Relaxed structures: Ru2Rh3CoAl6

One point defect at a time was put into Ru2Rh3CoAl6: Ru-on-Al antisite (next to 4 Rh and 4 Ru); Rh vacancy (14-fold site); Rh vacancy (8-fold site). The perfect cell has 24 atoms. Its lattice was held, and the atoms relaxed.

Ru2Rh3CoAl6 (I4/mmm), relaxed in r2SCAN+rVV10:
{"group": "I4/mmm", "cell": {"a": 4.172, "c": 17.682}, "sites": [["Al", "4d", 0, 0.5, 0.25], ["Al", "8g", 0, 0.5, 0.0828], ["Co", "2a", 0, 0, 0], ["Rh", "2b", 0, 0, 0.5], ["Rh", "4e", 0, 0, 0.1646], ["Ru", "4e", 0, 0, 0.334]]}

A neutral Ru-on-Al antisite (next to 4 Rh and 4 Ru) in Ru2Rh3CoAl6 (I4/mmm), 24-atom cell, spin-polarized, relaxed in r2SCAN:
{"group": "C222", "cell": {"a": 5.912, "b": 17.721, "c": 5.912}, "sites": [["Al", "2b", 0, 0.5, 0], ["Al", "2c", 0, 0.5, 0.5], ["Al", "2d", 0, 0, 0.5], ["Al", "4g", 0, 0.1679, 0], ["Al", "4g", 0, 0.3318, 0], ["Al", "4h", 0, 0.1684, 0.5], ["Al", "4h", 0, 0.3293, 0.5], ["Co", "4k", 0.25, 0.25, 0.7502], ["Rh", "4k", 0.25, 0.25, 0.2483], ["Rh", "8l", 0.2446, 0.4131, 0.7444], ["Ru", "2a", 0, 0, 0], ["Ru", "8l", 0.2485, 0.0838, 0.2485]]}

A neutral Ru-on-Al antisite (next to 4 Rh and 4 Ru) in Ru2Rh3CoAl6 (I4/mmm), 24-atom cell, spin-polarized, relaxed in PBEsol:
{"group": "C222", "cell": {"a": 5.901, "b": 17.69, "c": 5.901}, "sites": [["Al", "2b", 0, 0.5, 0], ["Al", "2c", 0, 0.5, 0.5], ["Al", "2d", 0, 0, 0.5], ["Al", "4g", 0, 0.167, 0], ["Al", "4g", 0, 0.332, 0], ["Al", "4h", 0, 0.1681, 0.5], ["Al", "4h", 0, 0.3293, 0.5], ["Co", "4k", 0.25, 0.25, 0.7505], ["Rh", "4k", 0.25, 0.25, 0.2481], ["Rh", "8l", 0.2441, 0.413, 0.7439], ["Ru", "2a", 0, 0, 0], ["Ru", "8l", 0.2484, 0.0837, 0.2485]]}

A neutral Ru-on-Al antisite (next to 4 Rh and 4 Ru) in Ru2Rh3CoAl6 (I4/mmm), 24-atom cell, spin-polarized, relaxed in r2SCAN+rVV10:
{"group": "C222", "cell": {"a": 5.9, "b": 17.682, "c": 5.9}, "sites": [["Al", "2b", 0, 0.5, 0], ["Al", "2c", 0, 0.5, 0.5], ["Al", "2d", 0, 0, 0.5], ["Al", "4g", 0, 0.1679, 0], ["Al", "4g", 0, 0.3317, 0], ["Al", "4h", 0, 0.1684, 0.5], ["Al", "4h", 0, 0.3293, 0.5], ["Co", "4k", 0.25, 0.25, 0.7502], ["Rh", "4k", 0.25, 0.25, 0.2483], ["Rh", "8l", 0.2447, 0.4131, 0.7445], ["Ru", "2a", 0, 0, 0], ["Ru", "8l", 0.2486, 0.0838, 0.2486]]}

A neutral Rh vacancy (14-fold site) in Ru2Rh3CoAl6 (I4/mmm), 24-atom cell, relaxed in r2SCAN:
23
Lattice="-4.1804 -4.1804 0 -4.1804 4.1804 0 2.0902 -2.0902 -8.8605" pbc="T T T"
Co -2.09 -2.09 -8.839
Al -2.095 -4.184 -7.391
Al -4.184 -2.095 -7.391
Al 0.003 -2.086 -7.391
Al -2.086 0.003 -7.391
Rh -2.09 -2.09 -5.912
Ru -4.18 0 -5.91
Ru 0 0 -5.924
Rh -2.09 2.09 -5.925
Al -4.181 -2.082 -4.428
Al -6.262 0 -4.428
Al -2.099 0 -4.428
Al -4.18 2.082 -4.428
Ru -2.09 -2.09 -2.939
Rh 0 0 -2.913
Ru -2.09 2.09 -2.945
Al -4.182 -2.055 -1.48
Al -6.235 -0.001 -1.48
Al -2.126 0.001 -1.48
Al -4.179 2.055 -1.48
Rh -2.09 -2.09 -0.02
Co 0 0 -0.005
Rh -2.09 2.09 -0.021

A neutral Rh vacancy (14-fold site) in Ru2Rh3CoAl6 (I4/mmm), 24-atom cell, relaxed in PBEsol:
23
Lattice="-4.1729 -4.1729 0 -4.1729 4.1729 0 2.0864 -2.0864 -8.8448" pbc="T T T"
Co -2.086 -2.086 -8.821
Al -2.092 -4.178 -7.381
Al -4.178 -2.092 -7.381
Al 0.005 -2.081 -7.381
Al -2.081 0.005 -7.381
Rh -2.086 -2.086 -5.899
Ru -4.173 0 -5.907
Ru 0 0 -5.913
Rh -2.086 2.086 -5.908
Al -4.173 -2.072 -4.416
Al -6.245 0 -4.416
Al -2.101 0 -4.416
Al -4.173 2.072 -4.416
Ru -2.086 -2.086 -2.934
Rh 0 0 -2.911
Ru -2.086 2.086 -2.938
Al -4.174 -2.049 -1.478
Al -6.221 -0.001 -1.478
Al -2.124 0.001 -1.478
Al -4.172 2.049 -1.478
Rh -2.086 -2.086 -0.022
Co 0 0 -0.005
Rh -2.086 2.086 -0.023

A neutral Rh vacancy (14-fold site) in Ru2Rh3CoAl6 (I4/mmm), 24-atom cell, relaxed in r2SCAN+rVV10:
23
Lattice="-4.1717 -4.1717 0 -4.1717 4.1717 0 2.0859 -2.0859 -8.8412" pbc="T T T"
Co -2.086 -2.086 -8.819
Al -2.091 -4.175 -7.376
Al -4.175 -2.091 -7.376
Al 0.004 -2.081 -7.376
Al -2.081 0.004 -7.376
Rh -2.086 -2.086 -5.9
Ru -4.172 0 -5.898
Ru 0 0 -5.909
Rh -2.086 2.086 -5.912
Al -4.172 -2.075 -4.416
Al -6.247 0 -4.416
Al -2.096 0 -4.416
Al -4.171 2.075 -4.416
Ru -2.086 -2.086 -2.933
Rh 0 0 -2.906
Ru -2.086 2.086 -2.939
Al -4.173 -2.048 -1.478
Al -6.219 -0.001 -1.478
Al -2.124 0.001 -1.478
Al -4.17 2.048 -1.478
Rh -2.086 -2.086 -0.02
Co 0 0 -0.006
Rh -2.086 2.086 -0.02

A neutral Rh vacancy (8-fold site) in Ru2Rh3CoAl6 (I4/mmm), 24-atom cell, relaxed in r2SCAN:
{"group": "Cmmm", "cell": {"a": 5.912, "b": 17.721, "c": 5.912}, "sites": [["Al", "8m", 0.25, 0.25, 0.2481], ["Al", "16r", 0.2464, 0.0816, 0.2534], ["Co", "2a", 0, 0, 0], ["Co", "2c", 0, 0.5, 0.5], ["Rh", "2b", 0, 0.5, 0], ["Rh", "4i", 0, 0.1629, 0], ["Rh", "4j", 0, 0.3371, 0.5], ["Ru", "4i", 0, 0.3344, 0], ["Ru", "4j", 0, 0.1652, 0.5]]}

A neutral Rh vacancy (8-fold site) in Ru2Rh3CoAl6 (I4/mmm), 24-atom cell, relaxed in PBEsol:
{"group": "Cmmm", "cell": {"a": 5.901, "b": 17.69, "c": 5.901}, "sites": [["Al", "8m", 0.25, 0.25, 0.2478], ["Al", "16r", 0.2461, 0.0813, 0.2539], ["Co", "2a", 0, 0, 0], ["Co", "2c", 0, 0.5, 0.5], ["Rh", "2b", 0, 0.5, 0], ["Rh", "4i", 0, 0.1629, 0], ["Rh", "4j", 0, 0.337, 0.5], ["Ru", "4i", 0, 0.3346, 0], ["Ru", "4j", 0, 0.1654, 0.5]]}

A neutral Rh vacancy (8-fold site) in Ru2Rh3CoAl6 (I4/mmm), 24-atom cell, relaxed in r2SCAN+rVV10:
{"group": "Cmmm", "cell": {"a": 5.9, "b": 17.682, "c": 5.9}, "sites": [["Al", "8m", 0.25, 0.25, 0.248], ["Al", "16r", 0.2461, 0.0814, 0.2538], ["Co", "2a", 0, 0, 0], ["Co", "2c", 0, 0.5, 0.5], ["Rh", "2b", 0, 0.5, 0], ["Rh", "4i", 0, 0.1629, 0], ["Rh", "4j", 0, 0.3371, 0.5], ["Ru", "4i", 0, 0.3345, 0], ["Ru", "4j", 0, 0.1654, 0.5]]}
